Hf3VO8 (Cm)

Hf3VO8 was derived from Ti3VO8 (Cm; itself made from TiO2 by substitution) by replacing Ti by Hf.

Method
VASP relaxed the cell in PBE, with PBE PAW potentials (O, V_sv, Hf_pv), a 520 eV cutoff, Gaussian smearing of 0.02 eV. That geometry also served for WC (GPAW). A copy was also relaxed with the machine-learned potential PET-OMat-S+D3(BJ).

Computing times, on virtual CPUs of a shared server
Method | k-points | One run
PBE (VASP) | 7×7×4 | not given
WC (GPAW) | 7×7×4 | 5.6 min on 8 CPUs
PET-OMat-S+D3(BJ) | n/a | 1 s on 1 CPU
One run is the wall time to compute the 12-atom cell from scratch, at fixed geometry with those k-points, plus any analysis of its bands, orbitals and charges, which differs between methods.

The spins were started parallel, and another order may lie lower.

Properties
Property | Method and value
Band gap (eV) | PBE gives 0.70, WC gives 0.61
Formation energy (eV/atom) | PBE gives −3.220
Spin moment per atom (μB) | PBE gives 0.08, WC gives 0.08
Volume per atom (Å³) | PBE gives 14.01, PET-OMat-S+D3(BJ) gives 13.89
Bulk modulus (GPa) | PET-OMat-S+D3(BJ) gives 158

In PBE the valence edge is mainly V d; the conduction edge is mainly V d.

Stability
At 0 K, PET-OMat-S+D3(BJ) finds no imaginary vibration at the zone centre.

Structure
The crystal is monoclinic (Cm). Its primitive cell in POSCAR format:
Hf3VO8
1.0
6.4921 -1.9697 0.0206
6.4921 1.9697 0.0206
-2.0135 0 6.5654
O Hf V
8 3 1
Direct
0.0626 0.0626 0.3792
0.6436 0.6436 0.7297
0.1359 0.1359 0.0278
0.9421 0.9421 0.621
0.7354 0.7354 0.3485
0.8751 0.8751 0.9907
0.2596 0.2596 0.6455
0.3492 0.3492 0.2918
0.8046 0.8046 0.702
0.1016 0.1016 0.7001
0.8961 0.8961 0.284
0.1942 0.1942 0.2795

Hf has 6 O at 1.93 to 2.33 Å; V has 5 O at 1.67 to 2.06 Å.